Relaxed structures: Sr2P

Films of Sr2P with (11-20) faces were cut to different thicknesses. Each has the bulk's composition, and bare surfaces. The in-plane lattice was held at the bulk's, and all atoms relaxed.

Sr2P (R-3m), relaxed in r2SCAN:
{"group": "R-3m", "cell": {"a": 4.46, "c": 22.42}, "sites": [["P", "3a", 0, 0, 0], ["Sr", "6c", 0, 0, 0.2638]]}

Sr2P (R-3m), relaxed in PBEsol:
{"group": "R-3m", "cell": {"a": 4.391, "c": 21.931}, "sites": [["P", "3a", 0, 0, 0], ["Sr", "6c", 0, 0, 0.2623]]}

Sr2P (R-3m), relaxed in r2SCAN+rVV10:
{"group": "R-3m", "cell": {"a": 4.442, "c": 22.205}, "sites": [["P", "3a", 0, 0, 0], ["Sr", "6c", 0, 0, 0.263]]}

The (11-20) surface of Sr2P (R-3m), 4.5 Å film, relaxed in r2SCAN:
6
Lattice="7.9066 0.0682 0 -2.5786 7.2818 0 0 0 15.2271" pbc="T T F"
P -1.289 3.641 6.729
Sr 1.069 2.011 6.765
Sr 4.259 5.339 6.765
P 0 0 8.498
Sr 5.548 1.698 8.462
Sr -0.22 5.652 8.462

The (11-20) surface of Sr2P (R-3m), 4.5 Å film, relaxed in PBEsol:
6
Lattice="7.7382 0.0505 0 -2.539 7.1701 0 0 0 15.2271" pbc="T T F"
Sr 1.066 1.953 6.749
P -1.27 3.585 6.719
Sr 4.133 5.267 6.749
P 0 0 8.508
Sr 5.403 1.682 8.478
Sr -0.203 5.539 8.478

The (11-20) surface of Sr2P (R-3m), 4.5 Å film, relaxed in r2SCAN+rVV10:
6
Lattice="7.8336 0.0536 0 -2.568 7.2518 0 0 0 15.2271" pbc="T T F"
Sr 1.067 1.984 6.749
P -1.284 3.626 6.714
Sr 4.199 5.321 6.749
P 0 0 8.513
Sr 5.483 1.695 8.478
Sr -0.217 5.61 8.478

The (11-20) surface of Sr2P (R-3m), 6.7 Å film, relaxed in r2SCAN:
9
Lattice="7.9066 0.0682 0 -2.5786 7.2818 0 0 0 17.4542" pbc="T T F"
P -1.289 3.641 6.547
Sr 1.027 1.977 6.741
Sr 4.301 5.373 6.741
P 0 0 8.727
Sr 5.512 1.994 8.727
Sr -0.184 5.356 8.727
Sr 1.027 1.977 10.714
Sr 4.301 5.373 10.714
P -1.289 3.641 10.907

The (11-20) surface of Sr2P (R-3m), 6.7 Å film, relaxed in PBEsol:
9
Lattice="7.7382 0.0505 0 -2.539 7.1701 0 0 0 17.4542" pbc="T T F"
P -1.27 3.585 6.576
Sr 1.03 1.936 6.758
Sr 4.169 5.284 6.758
P 0 0 8.727
Sr 5.361 1.954 8.727
Sr -0.162 5.267 8.727
Sr 1.03 1.936 10.696
Sr 4.169 5.284 10.696
P -1.27 3.585 10.878

The (11-20) surface of Sr2P (R-3m), 6.7 Å film, relaxed in r2SCAN+rVV10:
9
Lattice="7.8336 0.0536 0 -2.568 7.2518 0 0 0 17.4542" pbc="T T F"
P -1.284 3.626 6.547
Sr 1.032 1.961 6.738
Sr 4.234 5.345 6.738
P 0 0 8.727
Sr 5.446 1.975 8.727
Sr -0.18 5.331 8.727
Sr 1.032 1.961 10.716
Sr 4.234 5.345 10.716
P -1.284 3.626 10.908

The (11-20) surface of Sr2P (R-3m), 8.9 Å film, relaxed in r2SCAN:
12
Lattice="7.9066 0.0682 0 -2.5786 7.2818 0 0 0 19.6813" pbc="T T F"
P -1.289 3.641 6.608
Sr 1.026 2.008 6.723
Sr 4.302 5.342 6.723
P 0 0 8.614
Sr 5.54 1.994 8.758
Sr -0.212 5.356 8.758
Sr 1.077 1.715 10.924
Sr 4.251 5.635 10.924
P -1.289 3.641 11.067
Sr 5.591 1.701 12.958
Sr -0.263 5.649 12.958
P 0 0 13.074

The (11-20) surface of Sr2P (R-3m), 8.9 Å film, relaxed in PBEsol:
12
Lattice="7.7382 0.0505 0 -2.539 7.1701 0 0 0 19.6813" pbc="T T F"
P -1.27 3.585 6.649
Sr 1.028 1.962 6.76
Sr 4.171 5.259 6.76
P 0 0 8.637
Sr 5.387 1.942 8.774
Sr -0.188 5.279 8.774
Sr 1.082 1.694 10.908
Sr 4.117 5.527 10.908
P -1.27 3.585 11.044
Sr 5.441 1.674 12.922
Sr -0.242 5.547 12.922
P 0 0 13.033

The (11-20) surface of Sr2P (R-3m), 8.9 Å film, relaxed in r2SCAN+rVV10:
12
Lattice="7.8336 0.0536 0 -2.568 7.2518 0 0 0 19.6813" pbc="T T F"
P -1.284 3.626 6.609
Sr 1.028 1.988 6.724
Sr 4.237 5.318 6.724
P 0 0 8.622
Sr 5.47 1.97 8.762
Sr -0.204 5.336 8.762
Sr 1.08 1.71 10.92
Sr 4.186 5.596 10.92
P -1.284 3.626 11.059
Sr 5.521 1.692 12.957
Sr -0.256 5.614 12.957
P 0 0 13.072

The (11-20) surface of Sr2P (R-3m), 11.1 Å film, relaxed in r2SCAN:
15
Lattice="7.9066 0.0682 0 -2.5786 7.2818 0 0 0 21.9084" pbc="T T F"
P -1.289 3.641 6.553
Sr 1.025 1.998 6.763
Sr 4.303 5.352 6.763
P 0 0 8.677
Sr 5.542 1.998 8.724
Sr -0.214 5.352 8.724
Sr 1.06 1.76 10.954
P -1.289 3.641 10.954
Sr 4.268 5.59 10.954
P 0 0 13.232
Sr 5.542 1.998 13.184
Sr -0.214 5.352 13.184
Sr 1.025 1.998 15.145
Sr 4.303 5.352 15.145
P -1.289 3.641 15.356

The (11-20) surface of Sr2P (R-3m), 11.1 Å film, relaxed in PBEsol:
15
Lattice="7.7382 0.0505 0 -2.539 7.1701 0 0 0 21.9084" pbc="T T F"
P -1.27 3.585 6.611
Sr 1.026 1.953 6.814
Sr 4.173 5.268 6.814
P 0 0 8.716
Sr 5.39 1.95 8.755
Sr -0.19 5.271 8.755
Sr 1.063 1.741 10.954
P -1.27 3.585 10.954
Sr 4.136 5.479 10.954
P 0 0 13.193
Sr 5.39 1.95 13.153
Sr -0.19 5.271 13.153
Sr 1.026 1.953 15.095
Sr 4.173 5.268 15.095
P -1.27 3.585 15.298

The (11-20) surface of Sr2P (R-3m), 11.1 Å film, relaxed in r2SCAN+rVV10:
15
Lattice="7.8336 0.0536 0 -2.568 7.2518 0 0 0 21.9084" pbc="T T F"
P -1.284 3.626 6.559
Sr 1.028 1.978 6.768
Sr 4.238 5.327 6.768
P 0 0 8.688
Sr 5.474 1.976 8.733
Sr -0.208 5.33 8.733
Sr 1.064 1.754 10.954
P -1.284 3.626 10.954
Sr 4.202 5.551 10.954
P 0 0 13.221
Sr 5.474 1.976 13.175
Sr -0.208 5.33 13.175
Sr 1.028 1.978 15.141
Sr 4.238 5.327 15.141
P -1.284 3.626 15.349
